Ti3NbLi4 (Im-3m)

This crystal was derived from NbRu (Pm-3m) by replacing Ru by Li, then replacing 75% of the Nb by Ti in an ordered pattern.

Method
We optimised the atoms and lattice with plane-wave PBEsol, keeping the symmetry. For comparison we relaxed it with the machine-learned potential SevenNet-0.

Computing times, on virtual CPUs of a shared Intel Xeon (Granite Rapids) server
Method | k-points | One run
PBEsol | 8×8×8 | 71 s on 1 CPU
SevenNet-0 | n/a | under 1 s on 1 CPU
One run is the wall time to compute the 8-atom cell from scratch, at fixed geometry with those k-points, plus any analysis of its bands, orbitals and charges, which differs between methods.

The density of states is a broadened average over interpolated bands, and can be 20% or more from the value at the Fermi level itself. The spins were started parallel, and another order may lie lower.

Structure
The crystal is cubic (Im-3m). Its primitive cell in extended XYZ format, in Å:
8
Lattice="3.116 3.116 3.116 -3.116 3.116 -3.116 -3.116 -3.116 3.116" pbc="T T T"
Ti 0 0 0
Ti -3.116 0 0
Ti 0 3.116 0
Nb 0 0 3.116
Li 1.558 1.558 1.558
Li -1.558 1.558 1.558
Li -1.558 -1.558 1.558
Li -1.558 1.558 -1.558

Properties
Property | Method and value
Formation energy (eV/atom) | PBEsol gives 0.567, SevenNet-0 gives 0.433
Spin moment per atom (μB) | PBEsol gives 0.06
Volume per atom (Å³) | PBEsol gives 15.13, SevenNet-0 gives 14.25
Bulk modulus (GPa) | PBEsol gives 67
Density of states within 0.4 eV of E_F (states/eV per atom) | PBEsol gives 0.98
Shear modulus (GPa) | PBEsol gives 22

It has no band gap in PBEsol, and the states at the Fermi level are mainly Ti d.

Stability
At 0 K, PBEsol finds no imaginary vibration at the zone centre, though SevenNet-0 finds it unstable, with imaginary vibration at the zone centre (down to 61i cm⁻¹). In PBEsol it is unstable against its elements.